Crystal record: Be2Cd2Se3Te (Pm)

This crystal was modelled from Mg2Cd2Se3Te (Pm; itself made from CdSe by substitution) by replacing Mg by Be.

We optimised the atoms and lattice with plane-wave r2SCAN in our DFT code, keeping the symmetry. We then ran G0W0@r2SCAN (VASP) on the result. For comparison we relaxed it with PBEsol (our DFT code).

Computing times, on virtual CPUs of a shared AMD EPYC server
Method | k-points | One run
r2SCAN (our DFT code) | 4×6×3 | 78 s on 1 CPU
PBEsol (our DFT code) | 4×6×3 | 42 s on 1 CPU
HSE06 (our DFT code) | 2×3×2 | 62 s on 1 CPU
G0W0@r2SCAN (VASP) | 2×4×2 | not given
evGW@r2SCAN (VASP) | 2×3×2 | not given
One run is the wall time to compute the 8-atom cell from scratch, at fixed geometry with those k-points, plus any analysis of its bands, orbitals and charges, which differs between methods.

The G0W0@r2SCAN gap is rough, as its basis and k-mesh aren't fully converged. Spin-orbit coupling is left out of the properties listed below, though the crystal holds Te.

data_Be2Cd2Se3Te
_symmetry_space_group_name_H-M 'Pm'
_symmetry_Int_Tables_number 6
_cell_length_a 6.875
_cell_length_b 4.034
_cell_length_c 6.959
_cell_angle_alpha 90
_cell_angle_beta 90.12
_cell_angle_gamma 90
loop_
_atom_site_label
_atom_site_fract_x
_atom_site_fract_y
_atom_site_fract_z
Be1 0.4852 0 0.6658
Be2 0.5072 0.5 0.1649
Se1 0.4017 0.5 0.8361
Se2 0.8289 0.5 0.171
Se3 0.4021 0 0.3284
Cd1 0.0238 0.5 0.851
Cd2 0.0201 0 0.3179
Te1 0.8345 0 0.6648

Property | r2SCAN | G0W0@r2SCAN | PBEsol
Band gap (eV) | 1.15 | 1.81 | 0.64
Formation energy (eV/atom) | −0.590 | n/a | −0.443
Volume per atom (Å³) | 24.12 | n/a | 23.46
Bulk modulus (GPa) | n/a | n/a | 54
Harmonic-mean electron mass (m_e) | 0.161 | n/a | 0.122
Harmonic-mean hole mass (m_e) | 0.36 | n/a | 0.27

In r2SCAN the gap is direct; the valence edge is mainly Te p; the conduction edge is mainly Cd s, Be s and Se s. evGW@r2SCAN tends to overestimate gaps. The self-consistent evGW@r2SCAN in the program VASP gives a band gap of 2.00 eV.

At 0 K, r2SCAN finds a vibration that is very soft or unstable.